Relaxed structures: Fe3Ni2

In Fe3Ni2, every Ni atom was replaced by Co, Pd or Pt. Each began in the structure of Fe3Ni2, and the atoms and the lattice relaxed within its symmetry.

Fe3Co2 (P4/mmm), spin-polarized, relaxed in PBE (VASP):
{"group": "P4/mmm", "cell": {"a": 2.84, "c": 14.263}, "sites": [["Co", "2h", 0.5, 0.5, 0.2013], ["Co", "2h", 0.5, 0.5, 0.4003], ["Fe", "1b", 0, 0, 0.5], ["Fe", "1c", 0.5, 0.5, 0], ["Fe", "2g", 0, 0, 0.1005], ["Fe", "2g", 0, 0, 0.3]]}

Fe3Pd2 (P4/mmm), held on the lattice of Fe3Ni2, spin-polarized, relaxed in PBE (VASP):
{"group": "P4/mmm", "cell": {"a": 2.5, "c": 18.249}, "sites": [["Fe", "1b", 0, 0, 0.5], ["Fe", "1c", 0.5, 0.5, 0], ["Fe", "2g", 0, 0, 0.0872], ["Fe", "2g", 0, 0, 0.2937], ["Pd", "2h", 0.5, 0.5, 0.1903], ["Pd", "2h", 0.5, 0.5, 0.3968]]}
